Relaxed structures: HoNiBi

In HoNiBi, every Ho atom was replaced by Nd, Tb or Er. Each began in the structure of HoNiBi, and the atoms and the lattice relaxed within its symmetry.

HoNiBi (F-43m), spin-polarized, relaxed in PBEsol (our DFT code):
{"group": "F-43m", "cell": {"a": 6.398}, "sites": [["Bi", "4b", 0, 0, 0.5], ["Ho", "4a", 0, 0, 0], ["Ni", "4c", 0.25, 0.25, 0.25]]}

HoNiBi (F-43m), spin-polarized, relaxed in LDA+U (VASP) (doubtful: the cells may be in different spin or electronic states, so their differences needn't come from the stated change):
{"group": "F-43m", "cell": {"a": 6.399}, "sites": [["Bi", "4b", 0, 0, 0.5], ["Ho", "4a", 0, 0, 0], ["Ni", "4c", 0.25, 0.25, 0.25]]}

NdNiBi (F-43m), spin-polarized, relaxed in PBEsol (our DFT code):
{"group": "F-43m", "cell": {"a": 6.503}, "sites": [["Bi", "4b", 0, 0, 0.5], ["Nd", "4a", 0, 0, 0], ["Ni", "4c", 0.25, 0.25, 0.25]]}

NdNiBi (F-43m), spin-polarized, relaxed in LDA+U (VASP):
{"group": "F-43m", "cell": {"a": 6.552}, "sites": [["Bi", "4b", 0, 0, 0.5], ["Nd", "4a", 0, 0, 0], ["Ni", "4c", 0.25, 0.25, 0.25]]}

NdNiBi (F-43m), spin-polarized, relaxed in N12 (VASP):
{"group": "F-43m", "cell": {"a": 6.584}, "sites": [["Bi", "4b", 0, 0, 0.5], ["Nd", "4a", 0, 0, 0], ["Ni", "4c", 0.25, 0.25, 0.25]]}

NdNiBi (F-43m), spin-polarized, relaxed in r2SCAN (our DFT code):
{"group": "F-43m", "cell": {"a": 6.616}, "sites": [["Bi", "4b", 0, 0, 0.5], ["Nd", "4a", 0, 0, 0], ["Ni", "4c", 0.25, 0.25, 0.25]]}

TbNiBi (F-43m), spin-polarized, relaxed in PBEsol (our DFT code):
{"group": "F-43m", "cell": {"a": 6.395}, "sites": [["Bi", "4b", 0, 0, 0.5], ["Ni", "4c", 0.25, 0.25, 0.25], ["Tb", "4a", 0, 0, 0]]}

TbNiBi (F-43m), spin-polarized, relaxed in LDA+U (VASP):
{"group": "F-43m", "cell": {"a": 6.344}, "sites": [["Bi", "4b", 0, 0, 0.5], ["Ni", "4c", 0.25, 0.25, 0.25], ["Tb", "4a", 0, 0, 0]]}

TbNiBi (F-43m), spin-polarized, relaxed in r2SCAN (our DFT code):
{"group": "F-43m", "cell": {"a": 6.46}, "sites": [["Bi", "4b", 0, 0, 0.5], ["Ni", "4c", 0.25, 0.25, 0.25], ["Tb", "4a", 0, 0, 0]]}

ErNiBi (F-43m), spin-polarized, relaxed in PBEsol (our DFT code):
{"group": "F-43m", "cell": {"a": 6.387}, "sites": [["Bi", "4b", 0, 0, 0.5], ["Er", "4a", 0, 0, 0], ["Ni", "4c", 0.25, 0.25, 0.25]]}

ErNiBi (F-43m), spin-polarized, relaxed in LDA+U (VASP):
{"group": "F-43m", "cell": {"a": 6.294}, "sites": [["Bi", "4b", 0, 0, 0.5], ["Er", "4a", 0, 0, 0], ["Ni", "4c", 0.25, 0.25, 0.25]]}

ErNiBi (F-43m), spin-polarized, relaxed in r2SCAN (our DFT code):
{"group": "F-43m", "cell": {"a": 6.406}, "sites": [["Bi", "4b", 0, 0, 0.5], ["Er", "4a", 0, 0, 0], ["Ni", "4c", 0.25, 0.25, 0.25]]}
